Relaxed structures from a DFT study of interstitial O in BN (F-43m)

They can include metastable forms and reference structures, such as a clean host or a free molecule. Learned potentials proposed many of the starting structures, and made any amorphous part.

A periodic cell (B64N64O, charge -2), relaxed in r2SCAN with forces of up to 0.28 eV/Å left:
129
Lattice="-7.2194 0 7.2194 0 7.2194 7.2194 -7.2194 7.2194 0" pbc="T T T"
B -3.61 3.611 0.044
B -5.413 5.414 0.043
N -2.708 2.708 2.707
N -4.512 4.513 2.708
N -6.316 6.317 2.707
N -8.122 8.123 2.707
B -3.609 0.045 3.611
B -3.608 3.609 3.61
B -0.044 3.61 3.611
B -8.981 5.415 3.612
B -5.415 5.416 3.61
B -7.22 7.221 3.616
B -9.023 9.025 3.617
B -5.415 8.982 3.611
N -4.512 2.709 4.512
N -6.315 4.513 4.512
N -2.709 4.513 4.512
N -8.104 6.333 4.513
N -4.512 6.316 4.512
N -9.912 8.141 4.513
N -6.331 8.105 4.513
N -8.14 9.913 4.513
B -5.412 0.042 5.414
B -8.982 3.612 5.415
B -5.415 3.609 5.416
B -7.219 5.419 5.42
B -3.608 5.416 5.417
B -0.041 5.414 5.414
B -9.026 7.218 5.424
B -5.418 7.22 5.419
B -10.825 9.025 5.42
B -7.217 9.028 5.424
B -3.611 8.984 5.414
B -9.025 10.826 5.42
N -6.316 2.708 6.316
N -8.104 4.514 6.331
N -4.513 4.513 6.315
N -9.909 6.334 6.334
N -6.317 6.318 6.317
N -2.707 6.318 6.316
N -11.731 8.14 6.331
N -8.121 8.122 6.319
N -4.513 8.106 6.33
N -9.926 9.927 6.318
N -6.334 9.91 6.335
N -8.139 11.732 6.33
B -7.22 3.616 7.221
B -9.027 5.424 7.219
B -5.418 5.419 7.221
B -10.82 7.218 7.218
B -7.222 7.223 7.224
B -3.615 7.221 7.221
B -12.627 9.024 7.221
B -9.021 9.022 7.224
B -5.423 9.028 7.218
B -10.825 10.827 7.221
B -7.217 10.821 7.218
B -9.023 12.628 7.221
N -8.122 2.707 8.121
N -9.912 4.514 8.139
N -6.331 4.513 8.104
N -11.731 6.332 8.139
N -8.121 6.32 8.122
N -4.513 6.332 8.104
N -13.536 8.122 8.121
N -9.924 8.123 8.122
N -6.319 8.123 8.122
N -2.707 8.123 8.121
N -11.731 9.914 8.104
N -8.122 9.925 8.122
N -4.513 9.913 8.139
N -9.913 11.731 8.105
N -6.331 11.731 8.139
N -8.121 13.537 8.121
B -9.023 3.617 9.024
B -5.414 3.612 8.983
B -10.825 5.419 9.026
B -7.217 5.423 9.028
B -3.611 5.415 8.983
B -12.627 7.221 9.025
B -9.021 7.223 9.023
B -5.423 7.218 9.028
B -14.435 9.029 9.029
B -10.82 9.028 9.028
B -7.222 9.022 9.023
B -3.616 9.024 9.024
B -9.027 10.822 9.029
B -5.418 10.826 9.026
B -7.22 12.628 9.024
B -9.028 14.435 9.029
N -11.733 11.733 9.732
N -8.139 4.514 9.912
N -9.926 6.318 9.927
N -6.334 6.335 9.91
N -11.731 8.105 9.912
N -8.122 8.123 9.925
N -4.513 8.14 9.912
N -13.537 9.927 9.925
N -9.91 9.911 9.91
N -6.317 9.927 9.926
N -8.104 11.732 9.913
N -9.926 13.538 9.926
B -9.024 5.419 10.827
B -10.826 7.22 10.827
B -7.216 7.217 10.822
B -9.027 9.028 10.822
B -5.418 9.025 10.827
B -7.219 10.827 10.827
B -10.879 10.876 10.879
B -12.585 12.587 10.876
N -8.139 6.332 11.731
N -9.913 8.105 11.73
N -6.331 8.14 11.731
N -11.731 9.733 11.728
N -8.104 9.914 11.73
N -13.732 11.73 11.73
O -11.732 11.734 11.734
N -9.731 11.734 11.732
N -11.729 13.735 11.729
B -9.023 7.221 12.628
B -7.22 9.024 12.628
B -12.587 10.878 12.588
B -10.873 12.588 12.588
N -8.121 8.122 13.536
N -9.927 9.929 13.535
N -13.535 13.536 13.535
N -11.731 11.732 13.732
B -9.028 9.029 14.434
B -14.434 14.435 14.435

A periodic cell (B64N64O), relaxed in r2SCAN with forces of up to 0.28 eV/Å left:
129
Lattice="-7.2194 0 7.2194 0 7.2194 7.2194 -7.2194 7.2194 0" pbc="T T T"
B -5.416 3.616 1.809
B -1.842 3.637 1.808
B -0.225 1.87 1.871
N -2.73 2.716 2.715
N -4.51 4.515 2.707
N -6.302 6.351 2.671
N -8.211 8.129 2.761
B -5.416 1.808 3.618
B -1.843 1.808 3.638
B -7.213 3.613 3.614
B -3.619 3.615 3.616
B -0.003 3.603 3.605
B -9.024 5.413 3.611
B -5.412 5.422 3.602
B -1.795 5.41 3.614
B -7.22 7.232 3.598
N -4.51 2.708 4.514
N -6.312 4.511 4.511
N -2.706 4.512 4.511
N -8.112 6.314 4.501
N -4.51 6.315 4.508
N -9.923 8.119 4.51
N -6.315 8.12 4.501
N -8.122 9.927 4.51
B -9.024 3.609 5.415
B -5.412 3.601 5.424
B -10.826 5.415 5.416
B -7.214 5.41 5.412
B -3.62 5.408 5.41
B -0.002 5.419 5.421
B -12.625 7.24 5.434
B -9.01 7.216 5.407
B -5.416 7.215 5.408
B -1.842 7.216 5.388
B -10.789 9.025 5.392
B -7.214 9.025 5.409
B -3.623 9.025 5.405
B -9.014 10.833 5.412
N -8.112 4.501 6.314
N -4.51 4.508 6.315
N -9.898 6.306 6.306
N -6.315 6.313 6.313
N -2.73 6.308 6.307
N -11.634 8.128 6.259
N -8.11 8.12 6.31
N -4.521 8.122 6.31
N -9.9 9.934 6.308
N -6.316 9.929 6.314
N -8.122 11.733 6.315
N -6.302 2.672 6.351
B -7.22 3.598 7.234
B -12.625 5.431 7.242
B -9.01 5.406 7.217
B -5.415 5.407 7.217
B -1.844 5.386 7.216
B -10.778 7.206 7.207
B -7.213 7.216 7.217
B -3.627 7.213 7.214
B -0.228 7.153 7.156
B -9.006 9.028 7.216
B -5.418 9.025 7.218
B -1.862 9.039 7.205
B -12.438 9.064 7.178
B -7.215 10.835 7.218
B -3.623 10.839 7.219
B -10.789 10.851 7.218
N -8.209 2.762 8.129
N -9.923 4.51 8.119
N -6.314 4.501 8.12
N -11.634 6.258 8.129
N -8.11 6.31 8.12
N -4.52 6.31 8.122
O -14.24 8.117 8.124
N -12.93 8.118 8.116
N -9.897 8.121 8.121
N -6.316 8.121 8.121
N -2.735 8.122 8.121
N -8.11 9.932 8.122
N -4.521 9.932 8.12
N -11.635 9.982 8.114
N -9.924 11.731 8.124
N -6.316 11.741 8.123
N -8.213 13.482 8.116
B -10.789 5.391 9.026
B -7.214 5.408 9.027
B -3.623 5.403 9.027
B -9.006 7.215 9.029
B -5.418 7.217 9.027
B -1.863 7.204 9.041
B -10.778 9.036 9.038
B -7.214 9.026 9.027
B -3.628 9.029 9.031
B -12.625 10.809 9.003
B -9.01 10.836 9.028
B -7.221 12.645 9.011
B -12.437 7.179 9.063
N -8.121 4.51 9.927
N -9.9 6.308 9.934
N -6.316 6.313 9.929
N -8.111 8.122 9.932
N -4.521 8.12 9.932
N -13.557 9.884 9.885
N -9.898 9.937 9.937
N -6.315 9.929 9.929
N -11.741 11.719 9.928
N -8.111 11.741 9.929
N -9.954 13.525 9.937
N -11.635 8.113 9.982
B -7.214 7.217 10.836
B -3.622 7.217 10.84
B -12.625 9.001 10.812
B -9.01 9.026 10.838
B -10.826 10.827 10.829
B -12.636 12.629 10.833
B -10.79 7.217 10.852
N -8.122 6.315 11.733
N -9.924 8.123 11.732
N -6.315 8.122 11.741
N -11.74 9.928 11.72
N -8.111 9.928 11.741
N -13.54 11.73 11.73
N -9.926 11.731 11.731
N -11.74 13.533 11.742
B -7.221 9.01 12.646
B -12.636 10.832 12.632
N -8.21 8.115 13.482
N -9.954 9.937 13.525
N -11.74 11.742 13.534
N -13.557 13.575 13.576

A periodic cell (B64N64O, charge +2), relaxed in r2SCAN with forces of up to 0.17 eV/Å left:
129
Lattice="-7.2194 0 7.2194 0 7.2194 7.2194 -7.2194 7.2194 0" pbc="T T T"
B -3.574 3.608 0.047
B -7.225 7.258 0.048
B -5.396 5.434 0.065
B -3.597 1.806 1.822
B -5.403 3.612 1.829
B -7.218 5.428 1.829
B -9.024 7.233 1.821
N -2.698 2.715 2.715
N -4.501 4.521 2.724
N -6.309 6.33 2.724
N -8.115 8.134 2.716
B -5.406 1.81 3.616
B -1.798 1.814 3.613
B -7.213 3.616 3.619
B -3.601 3.615 3.617
B -9.02 5.424 3.617
B -5.406 5.424 3.62
B -1.798 5.409 3.61
B -10.824 7.225 3.612
B -7.215 7.23 3.617
B -5.42 9.034 3.613
N -4.503 2.713 4.519
N -6.31 4.521 4.52
N -2.692 4.522 4.519
N -8.117 6.327 4.519
N -4.502 6.329 4.521
N -9.92 8.13 4.515
N -6.308 8.137 4.52
N -8.08 9.971 4.505
B -5.424 0.002 5.422
B -7.215 1.811 5.417
B -9.019 3.615 5.417
B -5.407 3.616 5.413
B -1.796 3.632 5.422
B -10.829 5.407 5.422
B -7.214 5.423 5.413
B -3.601 5.425 5.417
B -9.02 7.228 5.415
B -5.405 7.229 5.417
B -1.8 7.231 5.43
B -10.821 9.03 5.415
B -7.198 9.035 5.422
B -5.31 10.741 5.651
B -7.31 12.737 5.65
N -6.31 2.711 6.316
N -8.12 4.52 6.316
N -4.5 4.521 6.316
N -9.93 6.326 6.314
N -6.31 6.33 6.316
N -2.698 6.328 6.328
N -11.724 8.121 6.314
N -8.115 8.14 6.314
N -4.502 8.131 6.328
N -9.909 9.935 6.315
N -6.299 9.886 6.404
N -8.162 11.749 6.403
B -9.023 1.808 7.219
B -5.407 1.806 7.208
B -7.217 3.613 7.205
B -3.596 3.616 7.208
B -9.025 5.423 7.209
B -5.403 5.427 7.205
B -10.823 7.227 7.224
B -7.214 7.233 7.208
B -3.598 7.231 7.218
B -9.017 9.031 7.223
B -5.397 9.001 7.267
B -7.223 10.826 7.282
B -9.048 12.65 7.266
N -8.123 2.708 8.11
N -9.918 4.525 8.131
N -6.31 4.52 8.102
N -8.127 6.337 8.1
N -4.497 6.332 8.109
N -13.524 8.136 8.134
N -9.919 8.131 8.128
N -6.313 8.127 8.13
N -2.7 8.13 8.132
N -11.712 9.924 8.1
N -9.918 11.736 8.128
N -11.716 6.335 8.153
N -8.121 9.927 8.151
N -4.496 9.926 8.154
N -6.309 11.741 8.155
N -8.123 13.555 8.153
B -7.228 1.79 8.995
B -9.044 3.607 8.994
B -5.391 3.603 8.966
B -10.816 5.424 9.043
B -7.23 5.437 8.966
B -3.577 5.431 8.993
B -12.626 7.234 9.044
B -9.019 7.228 9.025
B -5.396 7.249 8.993
B -10.821 9.031 9.026
B -7.214 9.025 9.041
B -9.023 10.835 9.04
N -8.167 4.527 9.845
N -6.317 6.371 9.848
N -11.671 11.733 9.841
N -9.911 6.329 9.943
N -11.721 8.14 9.943
N -8.117 8.121 9.943
N -4.505 8.126 9.934
N -13.521 9.89 9.852
N -9.927 9.932 9.942
N -6.311 9.93 9.943
N -8.118 11.738 9.943
N -9.921 13.546 9.934
B -7.288 3.552 10.642
B -5.337 5.483 10.631
B -10.821 7.229 10.838
B -7.199 7.225 10.83
B -9.018 9.031 10.838
B -10.822 10.85 10.828
N -13.529 11.735 11.115
N -9.92 8.13 11.744
N -6.311 8.122 11.739
N -8.117 9.931 11.74
N -9.927 11.738 11.738
N -11.763 13.506 11.722
N -8.078 6.289 11.755
N -11.76 9.971 11.756
O -13.514 11.753 12.399
B -10.818 9.031 12.65
N -8.117 8.13 13.549
N -9.92 9.933 13.549
N -11.671 11.732 13.626
N -13.54 13.599 13.627

A periodic cell (B64N64O, charge -1, net moment 1 μB), relaxed in r2SCAN with forces of up to 0.17 eV/Å left:
129
Lattice="-7.2194 0 7.2194 0 7.2194 7.2194 -7.2194 7.2194 0" pbc="T T T"
B -1.807 1.806 0.001
B -3.604 3.607 0.053
B -5.419 5.418 0.053
B -3.611 1.806 1.808
B -5.42 3.607 1.813
B -3.604 5.418 1.813
B -5.413 7.219 1.808
N -2.703 2.71 2.709
N -4.512 4.513 2.71
N -6.321 6.315 2.709
N -8.122 8.123 2.705
B -3.603 0.053 3.609
B -5.419 1.811 3.609
B -3.606 3.611 3.611
B -0.017 3.6 3.602
B -9.007 5.426 3.602
B -5.417 5.415 3.611
B -7.225 7.217 3.613
B -3.605 7.215 3.609
B -9.018 9.028 3.613
B -5.421 8.973 3.609
N -4.512 2.712 4.512
N -6.321 4.513 4.512
N -2.703 4.513 4.512
N -8.118 6.326 4.511
N -4.512 6.314 4.512
N -9.909 8.145 4.513
N -6.334 8.1 4.513
N -8.125 9.92 4.511
B -5.418 0.053 5.42
B -9.008 3.603 5.426
B -5.418 3.611 5.416
B -7.225 5.417 5.417
B -3.607 5.415 5.416
B -0.016 5.423 5.426
B -9.026 7.224 5.42
B -5.419 7.214 5.418
B -10.824 9.031 5.418
B -7.217 9.022 5.42
B -3.606 8.973 5.42
B -9.018 10.828 5.417
N -6.321 2.71 6.314
N -8.119 4.512 6.324
N -4.512 4.513 6.313
N -9.919 6.333 6.333
N -6.322 6.316 6.314
N -2.702 6.316 6.314
N -11.732 8.143 6.331
N -8.121 8.123 6.32
N -4.512 8.102 6.331
N -9.922 9.929 6.314
N -6.324 9.912 6.333
N -8.125 11.733 6.324
B -5.413 1.807 7.219
B -7.226 3.613 7.217
B -9.026 5.419 7.224
B -5.419 5.418 7.215
B -14.436 7.22 7.221
B -10.829 7.225 7.225
B -7.221 7.221 7.223
B -3.611 7.219 7.219
B -9.022 9.024 7.223
B -5.414 9.02 7.226
B -10.824 10.827 7.214
B -7.218 10.826 7.224
B -9.018 12.631 7.217
N -8.122 2.707 8.122
N -9.911 4.513 8.143
N -6.335 4.513 8.097
N -11.731 6.33 8.141
N -8.122 6.32 8.121
N -4.512 6.333 8.099
N -13.536 8.122 8.122
N -9.926 8.122 8.121
N -6.318 8.123 8.121
N -2.706 8.123 8.122
N -11.731 9.913 8.099
N -8.121 9.926 8.121
N -4.512 9.915 8.142
N -9.908 11.732 8.098
N -6.332 11.732 8.143
N -8.121 13.538 8.122
B -9.018 3.614 9.029
B -5.418 3.609 8.968
B -7.215 5.421 9.024
B -3.606 5.417 8.967
B -9.022 7.222 9.024
B -5.417 7.222 9.023
B -1.808 7.219 9.026
B -14.435 9.026 9.026
B -10.827 9.023 9.023
B -7.222 9.023 9.025
B -9.028 10.824 9.024
B -7.226 12.631 9.029
N -11.731 11.732 9.712
N -8.124 4.512 9.921
N -9.922 6.316 9.929
N -6.325 6.333 9.91
N -11.731 8.104 9.914
N -8.122 8.123 9.925
N -4.513 8.142 9.914
N -13.531 9.924 9.923
N -9.919 9.912 9.91
N -6.321 9.93 9.929
N -8.119 11.733 9.921
N -9.931 13.541 9.923
B -9.018 5.416 10.83
B -7.215 7.221 10.823
B -9.028 9.025 10.823
B -10.897 10.832 10.83
B -7.225 10.83 10.83
B -12.565 12.633 10.829
N -8.123 6.323 11.732
N -9.91 8.102 11.73
N -6.333 8.143 11.731
N -11.733 9.732 11.736
N -8.12 9.922 11.731
N -13.672 11.729 11.734
O -11.733 11.733 11.702
N -9.792 11.736 11.735
N -11.729 13.733 11.736
B -9.018 7.217 12.632
B -7.226 9.028 12.632
B -12.581 10.823 12.651
B -10.882 12.641 12.65
N -8.121 8.122 13.538
N -9.931 9.924 13.54
N -13.531 13.541 13.54
N -11.731 11.732 13.721

A periodic cell (B64N64O, charge +1, net moment 1 μB), relaxed in r2SCAN with forces of up to 0.13 eV/Å left:
129
Lattice="-7.2194 0 7.2194 0 7.2194 7.2194 -7.2194 7.2194 0" pbc="T T T"
B -5.41 5.414 0.014
B -5.415 3.611 1.808
B -1.844 3.637 1.812
B -0.227 1.892 1.894
N -2.729 2.716 2.715
N -4.509 4.514 2.706
N -6.301 6.35 2.674
N -8.201 8.133 2.754
B -5.415 1.807 3.612
B -1.844 1.81 3.639
B -7.214 3.612 3.614
B -3.619 3.614 3.615
B -0.011 3.61 3.612
B -9.024 5.414 3.611
B -5.406 5.414 3.61
B -1.798 5.409 3.616
B -7.22 7.235 3.607
B -5.409 9.01 3.61
N -4.509 2.706 4.514
N -6.311 4.511 4.511
N -2.709 4.511 4.511
N -8.111 6.316 4.5
N -4.509 6.316 4.508
N -9.927 8.121 4.513
N -6.315 8.122 4.504
N -8.123 9.927 4.509
B -5.41 0.013 5.416
B -9.024 3.609 5.416
B -5.406 3.608 5.416
B -1.797 3.614 5.41
B -10.827 5.413 5.415
B -7.214 5.411 5.413
B -3.619 5.409 5.41
B -0.011 5.411 5.413
B -9.009 7.217 5.407
B -5.415 7.216 5.414
B -1.845 7.212 5.386
B -10.793 9.028 5.393
B -7.217 9.026 5.414
B -3.621 9.024 5.408
B -5.419 10.831 5.412
N -6.3 2.674 6.35
N -8.111 4.5 6.316
N -4.509 4.509 6.316
N -9.899 6.306 6.306
N -6.315 6.313 6.312
N -2.73 6.307 6.307
N -11.651 8.119 6.271
N -8.113 8.12 6.311
N -4.519 8.123 6.311
N -9.906 9.935 6.307
N -6.316 9.929 6.313
N -8.123 11.731 6.314
B -0.228 7.128 7.128
B -12.427 9.098 7.149
B -7.22 3.605 7.237
B -9.01 5.405 7.218
B -5.415 5.412 7.217
B -1.844 5.385 7.214
B -10.766 7.202 7.204
B -7.213 7.217 7.218
B -3.629 7.213 7.215
B -9.006 9.029 7.215
B -5.42 9.024 7.22
B -1.862 9.035 7.208
B -7.217 10.829 7.218
B -3.62 10.836 7.219
B -10.792 10.852 7.216
N -8.201 2.755 8.133
N -9.927 4.513 8.121
N -6.314 4.504 8.122
N -11.652 6.27 8.12
N -8.114 6.311 8.12
N -4.519 6.311 8.123
O -14.195 8.119 8.114
N -12.909 8.125 8.128
N -9.9 8.121 8.121
N -6.318 8.121 8.121
N -2.734 8.121 8.121
N -8.114 9.931 8.121
N -4.519 9.932 8.119
N -11.649 9.973 8.122
N -9.926 11.729 8.12
N -6.316 11.738 8.12
N -8.202 13.487 8.109
B -5.409 3.608 9.011
B -10.794 5.391 9.031
B -7.217 5.412 9.027
B -3.62 5.406 9.026
B -9.006 7.213 9.03
B -5.419 7.218 9.026
B -1.861 7.207 9.036
B -10.766 9.04 9.042
B -7.213 9.025 9.027
B -3.629 9.029 9.03
B -9.009 10.837 9.027
B -7.221 12.638 9.008
B -12.43 7.148 9.101
N -8.124 4.51 9.927
N -9.906 6.307 9.935
N -6.316 6.313 9.928
N -8.113 8.122 9.931
N -4.519 8.12 9.931
N -13.552 9.885 9.885
N -9.898 9.937 9.937
N -6.316 9.93 9.93
N -11.74 11.723 9.928
N -8.11 11.743 9.926
N -9.948 13.529 9.933
N -11.649 8.121 9.974
B -7.217 7.216 10.831
B -3.62 7.218 10.837
B -9.009 9.025 10.838
B -10.827 10.83 10.831
B -12.638 12.63 10.832
B -10.792 7.213 10.854
N -8.124 6.314 11.731
N -9.927 8.121 11.729
N -6.316 8.12 11.738
N -11.74 9.928 11.723
N -8.11 9.926 11.742
N -13.542 11.73 11.73
N -9.926 11.731 11.731
N -11.74 13.534 11.739
B -7.221 9.006 12.64
N -8.203 8.109 13.485
N -9.949 9.933 13.528
N -11.74 11.739 13.534
N -13.555 13.573 13.573

A periodic cell (B64N64O), relaxed in r2SCAN with forces of up to 0.19 eV/Å left:
129
Lattice="-7.2194 0 7.2194 0 7.2194 7.2194 -7.2194 7.2194 0" pbc="T T T"
N -2.694 2.712 2.673
N -4.496 4.517 2.665
N -6.304 6.325 2.666
N -8.107 8.128 2.675
B -1.798 1.805 3.579
B -3.594 3.614 3.573
B -5.4 5.421 3.566
B -7.209 7.224 3.573
N -4.493 2.713 4.472
N -6.298 4.522 4.467
N -2.699 4.517 4.479
N -8.107 6.325 4.476
N -4.495 6.327 4.465
N -9.918 8.12 4.477
N -6.304 8.121 4.477
N -8.114 9.922 4.487
B -7.181 1.822 5.362
B -3.596 1.808 5.378
B -8.998 3.635 5.363
B -5.393 3.619 5.37
B -1.799 3.611 5.387
B -7.202 5.426 5.371
B -3.592 5.437 5.367
B -9.013 7.223 5.381
B -5.385 7.229 5.369
B -7.207 9.019 5.388
N -2.635 6.35 6.198
N -4.469 8.179 6.21
N -6.292 2.723 6.274
N -8.098 4.527 6.273
N -4.499 4.525 6.283
N -9.915 6.319 6.281
N -6.294 6.321 6.281
N -11.719 8.127 6.28
N -8.11 8.121 6.288
N -9.92 9.931 6.287
N -6.307 9.92 6.293
N -8.121 11.733 6.291
B -3.368 7.451 6.953
B -5.401 1.812 7.182
B -8.922 1.897 7.154
B -7.202 3.618 7.186
B -3.605 3.615 7.19
B -5.474 5.347 7.181
B -9.009 5.418 7.181
B -1.803 5.443 7.183
B -10.816 7.224 7.183
B -7.205 7.215 7.186
B -9.015 9.026 7.188
B -5.38 9.017 7.184
B -7.21 10.832 7.192
O -3.85 6.916 8.044
N -2.533 8.29 8.022
N -8.07 2.75 8.08
N -9.911 4.517 8.083
N -6.343 4.478 8.104
N -11.717 6.323 8.084
N -8.11 6.314 8.09
N -13.522 8.129 8.085
N -9.915 8.124 8.088
N -6.296 8.097 8.091
N -11.726 9.929 8.092
N -8.11 9.928 8.086
N -4.489 9.927 8.075
N -9.944 11.744 8.093
N -6.304 11.736 8.084
N -8.113 13.553 8.076
N -4.794 6.032 8.307
B -7.205 1.811 8.99
B -9.01 3.614 8.99
B -10.814 5.419 8.987
B -7.24 5.4 9.015
B -12.62 7.225 8.988
B -9.009 7.223 8.99
B -1.784 7.251 8.964
B -10.815 9.03 8.99
B -7.202 9.024 8.988
B -3.57 9.036 8.96
B -12.641 10.799 9.016
B -9.012 10.838 8.988
B -5.396 10.83 8.984
B -7.21 12.644 8.984
B -5.52 7.167 9.085
B -10.873 12.518 9.089
N -8.125 4.504 9.905
N -9.911 6.322 9.89
N -11.717 8.129 9.889
N -8.105 8.126 9.89
N -4.511 8.106 9.895
N -13.536 9.914 9.907
N -9.912 9.935 9.888
N -6.296 9.929 9.881
N -8.11 11.743 9.883
N -9.929 13.525 9.903
N -6.375 6.296 9.965
N -11.741 11.66 9.968
B -7.218 3.603 10.812
B -9.017 5.416 10.8
B -10.809 7.231 10.786
B -7.226 7.217 10.82
B -3.606 7.212 10.794
B -12.621 9.023 10.802
B -8.999 9.04 10.779
B -5.392 9.025 10.791
B -10.819 10.812 10.822
B -7.199 10.839 10.782
B -12.646 12.61 10.843
B -9.014 12.647 10.794
N -8.106 6.321 11.693
N -9.895 8.144 11.671
N -6.297 8.128 11.69
N -11.716 9.932 11.697
N -8.094 9.943 11.68
N -13.54 11.718 11.727
N -9.908 11.74 11.693
N -11.729 13.531 11.705
B -7.217 5.416 12.615
B -8.968 7.239 12.554
B -5.403 7.223 12.601
B -10.801 9.069 12.558
B -12.623 10.822 12.616
B -10.816 12.635 12.6
N -8.07 8.154 13.47
N -9.886 9.966 13.471
N -11.719 11.735 13.503
N -13.525 13.54 13.502
B -7.202 7.235 14.394
B -10.805 10.837 14.394
B -12.621 12.639 14.406

A periodic cell (B64N64O), relaxed in r2SCAN with forces of up to 0.23 eV/Å left:
129
Lattice="-7.2194 0 7.2194 0 7.2194 7.2194 -7.2194 7.2194 0" pbc="T T T"
B -3.592 1.817 1.796
B -5.378 3.637 1.787
B -7.197 5.43 1.791
B -9.014 7.222 1.802
B -7.216 9.019 1.828
N -2.667 2.724 2.674
N -4.459 4.558 2.653
N -6.288 6.362 2.661
N -8.109 8.123 2.709
B -3.521 3.643 3.535
B -5.368 5.511 3.52
B -3.592 0.015 3.604
B -5.378 1.845 3.603
B -1.782 1.819 3.598
B -7.177 3.645 3.592
B -9.002 5.425 3.602
B -7.194 7.233 3.598
N -4.365 2.77 4.4
N -6.231 4.673 4.366
N -2.657 4.548 4.477
N -8.097 6.331 4.498
N -4.463 6.362 4.475
N -9.902 8.138 4.499
N -6.289 8.138 4.495
N -8.097 9.942 4.497
B -5.172 3.847 5.169
B -5.401 0.019 5.408
B -3.575 1.848 5.386
B -8.997 3.609 5.405
B -1.774 3.634 5.394
B -10.804 5.429 5.402
B -7.16 5.437 5.377
B -3.555 5.459 5.385
B -8.997 7.235 5.4
B -5.381 7.239 5.393
B -1.809 7.208 5.404
B -7.192 9.039 5.4
O -6.159 3.046 5.523
N -8.069 4.499 6.299
N -4.45 4.562 6.279
N -9.897 6.333 6.296
N -6.283 6.334 6.297
N -2.693 6.326 6.301
N -8.094 8.14 6.299
N -4.49 8.136 6.303
N -11.725 8.159 6.299
N -9.895 9.949 6.296
N -6.292 9.943 6.302
N -8.097 11.746 6.303
N -6.519 2.472 6.642
B -10.804 3.626 7.205
B -3.584 3.619 7.194
B -12.607 5.433 7.206
B -8.987 5.425 7.195
B -5.396 5.424 7.193
B -1.79 5.42 7.206
B -10.799 7.244 7.195
B -7.191 7.236 7.202
B -3.599 7.224 7.21
B -8.995 9.043 7.204
B -5.39 9.041 7.208
B -1.818 9.015 7.228
B -7.193 10.845 7.209
B -7.22 14.421 7.223
B -7.274 3.588 7.321
B -12.622 8.965 7.302
N -9.891 4.529 8.094
N -6.298 4.513 8.111
N -11.701 6.345 8.094
N -8.088 6.331 8.098
N -4.499 6.322 8.108
N -9.897 8.143 8.1
N -6.291 8.138 8.107
N -2.706 8.12 8.119
N -11.711 9.939 8.11
N -8.095 9.944 8.108
N -4.487 9.943 8.107
N -9.91 11.74 8.106
N -6.291 11.75 8.107
N -8.114 13.533 8.117
N -8.159 2.703 8.172
N -13.53 8.088 8.16
B -9.013 3.621 9.024
B -10.788 5.443 8.985
B -7.19 5.433 9.011
B -3.593 5.423 9.014
B -12.612 7.232 9.014
B -8.99 7.24 9.002
B -5.393 7.235 9.015
B -10.798 9.045 9.009
B -7.189 9.045 9.016
B -12.611 10.84 9.017
B -9.001 10.843 9.012
N -8.091 4.531 9.908
N -9.891 6.345 9.898
N -6.292 6.333 9.914
N -11.701 8.144 9.906
N -8.093 8.141 9.91
N -4.493 8.137 9.919
N -13.517 9.937 9.916
N -9.905 9.943 9.909
N -6.283 9.953 9.919
N -11.712 11.744 9.917
N -8.101 11.747 9.911
N -9.912 13.545 9.919
B -7.196 3.626 10.818
B -8.985 5.442 10.804
B -5.392 5.431 10.821
B -7.193 7.236 10.819
B -10.791 7.253 10.806
B -12.606 9.04 10.816
B -9.007 9.042 10.814
B -10.804 10.845 10.819
N -8.098 6.333 11.713
N -9.903 8.138 11.714
N -6.304 8.129 11.737
N -11.706 9.941 11.718
N -8.127 9.924 11.723
N -13.514 11.747 11.719
N -9.901 11.744 11.723
N -11.712 13.553 11.725
B -7.198 5.431 12.621
B -10.806 9.037 12.621
B -12.609 10.844 12.621
B -7.298 8.934 12.656
N -8.174 8.064 13.539
N -9.909 9.933 13.53
N -11.708 11.747 13.521
N -13.519 13.547 13.529
